Relaxed structures: YSc2In3N6

The amount of O in YSc2In3N6 was varied, by putting it in place of one N atom (next to 3 In, 1 Sc and 2 Y) in cells of 24 and 12 atoms. In each cell the atoms and the lattice relaxed.

YSc2In3N6 (Cm), relaxed in r2SCAN (VASP):
{"group": "Cm", "cell": {"a": 17.073, "b": 3.299, "c": 5.686, "beta": 108.86}, "sites": [["In", "2a", 0.0007, 0, 0.995], ["In", "2a", 0.1672, 0.5, 0.3372], ["In", "2a", 0.3319, 0.5, 0.1639], ["N", "2a", 0.0863, 0, 0.4242], ["N", "2a", 0.088, 0.5, 0.9171], ["N", "2a", 0.2497, 0.5, 0.7536], ["N", "2a", 0.2502, 0, 0.2494], ["N", "2a", 0.4108, 0.5, 0.5852], ["N", "2a", 0.4151, 0, 0.0688], ["Sc", "2a", 0.1697, 0, 0.8428], ["Sc", "2a", 0.3313, 0, 0.6671], ["Y", "2a", 0.4992, 0, 0.4957]]}

O substituting for N (next to 3 In, 1 Sc and 2 Y) in YSc2In3N6 (Cm), 8.33% O, relaxed in r2SCAN (VASP):
24
Lattice="-1.9313 -3.2973 5.3869 1.931 -3.2979 -5.3873 6.668 1.6494 5.3547" pbc="T T T"
In 1.932 -3.3 -5.358
O 2.036 -3.297 -1.481
Sc 5.685 -3.294 -0.045
In 2.899 -1.616 0.016
N 1.009 -4.931 1.347
N 3.796 -3.297 1.304
N 6.616 -1.647 1.256
N 1.008 -1.661 1.352
N 3.827 -0.001 1.356
Y 7.593 -3.3 2.65
In 4.743 -4.941 2.688
Sc 1.961 -3.297 2.685
In 4.75 -1.653 2.686
Sc 2.014 -0.005 2.666
N 2.834 -4.952 4.004
N 0.048 -3.298 4.031
N 2.829 -1.637 4.001
N 5.686 -3.276 4.079
N 5.694 -0.02 4.082
Sc 3.771 -3.306 5.344
In 0.972 -1.682 5.402
In 6.584 -1.646 5.447
N 4.666 -1.647 6.667
Y 5.661 -3.293 8.039

O substituting for N (next to 3 In, 1 Sc and 2 Y) in YSc2In3N6 (Cm), 8.33% O, relaxed in PBEsol (VASP):
24
Lattice="-1.9276 -3.2782 5.3567 1.9272 -3.2793 -5.3576 6.6315 1.6405 5.3165" pbc="T T T"
In 1.928 -3.281 -5.322
O 2.036 -3.278 -1.49
N 4.747 -1.648 -1.38
Sc 5.654 -3.272 -0.052
In 2.884 -1.607 0.009
N 6.58 -1.64 1.239
N 1.004 -4.904 1.35
N 3.778 -3.278 1.291
N 3.811 0 1.344
N 1.003 -1.652 1.355
Y 7.549 -3.28 2.625
Sc 2.002 -0.002 2.645
Y 7.548 0.004 2.628
In 4.719 -4.912 2.67
Sc 1.949 -3.276 2.668
In 4.727 -1.643 2.666
N 0.046 -3.279 3.996
N 2.815 -1.631 3.974
N 5.656 -3.257 4.055
N 5.664 -0.02 4.056
Sc 3.743 -3.283 5.306
In 0.961 -1.671 5.364
In 6.548 -1.636 5.417
N 4.633 -1.638 6.621

O substituting for N (next to 3 In, 1 Sc and 2 Y) in YSc2In3N6 (Cm), 16.7% O, relaxed in r2SCAN (VASP):
12
Lattice="0 3.3114 0 -1.9357 0 5.4516 6.6457 -1.6557 5.4051" pbc="T T T"
N 1.016 1.656 1.34
Sc 1.999 0 2.708
O 0.093 0 3.896
N 2.791 1.656 4.062
Sc 3.726 0 5.409
In 0.982 1.656 5.51
In 6.57 1.656 5.496
N 4.654 1.656 6.73
N 1.869 0 6.798
Y 5.617 0 8.104
In 2.795 1.656 8.185
N 3.761 0 9.581

O substituting for N (next to 3 In, 1 Sc and 2 Y) in YSc2In3N6 (Cm), 16.7% O, relaxed in PBEsol (VASP):
12
Lattice="0 3.2912 0 -1.9339 0 5.4298 6.5991 -1.6456 5.369" pbc="T T T"
N 1.01 1.646 1.345
Sc 1.986 0 2.691
O 0.094 0 3.857
N 2.772 1.646 4.038
Sc 3.69 0 5.378
In 0.964 1.646 5.479
In 6.522 1.646 5.47
N 4.61 1.646 6.686
N 1.852 0 6.764
Y 5.567 0 8.058
In 2.766 1.646 8.146
N 3.725 0 9.535
